Relaxed structures: SrCaHf2O6

In SrCaHf2O6, every Ca atom was replaced by Cd, Ba or Pb. Each began in the structure of SrCaHf2O6, and the atoms and the lattice relaxed within its symmetry.

SrCdHf2O6 (Fm-3m), unstable to distortion according to a learned potential, relaxed in SCAN (VASP):
{"group": "Fm-3m", "cell": {"a": 8.142}, "sites": [["Cd", "4a", 0, 0, 0], ["Hf", "8c", 0.25, 0.25, 0.25], ["O", "24d", 0, 0.25, 0.25], ["Sr", "4b", 0, 0, 0.5]]}

SrBaHf2O6 (Fm-3m), unstable to distortion according to a learned potential, relaxed in SCAN (VASP):
{"group": "Fm-3m", "cell": {"a": 8.246}, "sites": [["Ba", "4a", 0, 0, 0], ["Hf", "8c", 0.25, 0.25, 0.25], ["O", "24d", 0, 0.25, 0.25], ["Sr", "4b", 0, 0, 0.5]]}

SrPbHf2O6 (Fm-3m), unstable to distortion according to a learned potential, relaxed in PBEsol (VASP):
{"group": "Fm-3m", "cell": {"a": 8.204}, "sites": [["Hf", "8c", 0.25, 0.25, 0.25], ["O", "24d", 0, 0.25, 0.25], ["Pb", "4a", 0, 0, 0], ["Sr", "4b", 0, 0, 0.5]]}

SrPbHf2O6 (Fm-3m), unstable to distortion according to a learned potential, relaxed in SCAN (VASP):
{"group": "Fm-3m", "cell": {"a": 8.192}, "sites": [["Hf", "8c", 0.25, 0.25, 0.25], ["O", "24d", 0, 0.25, 0.25], ["Pb", "4a", 0, 0, 0], ["Sr", "4b", 0, 0, 0.5]]}

SrPbHf2O6 (Fm-3m), held on the lattice of SrCaHf2O6, relaxed in PBEsol (VASP):
{"group": "Fm-3m", "cell": {"a": 8.159}, "sites": [["Hf", "8c", 0.25, 0.25, 0.25], ["O", "24d", 0, 0.25, 0.25], ["Pb", "4a", 0, 0, 0], ["Sr", "4b", 0, 0, 0.5]]}

SrPbHf2O6 (Fm-3m), held on the lattice of SrCaHf2O6, relaxed in SCAN (VASP):
{"group": "Fm-3m", "cell": {"a": 8.151}, "sites": [["Hf", "8c", 0.25, 0.25, 0.25], ["O", "24d", 0, 0.25, 0.25], ["Pb", "4a", 0, 0, 0], ["Sr", "4b", 0, 0, 0.5]]}
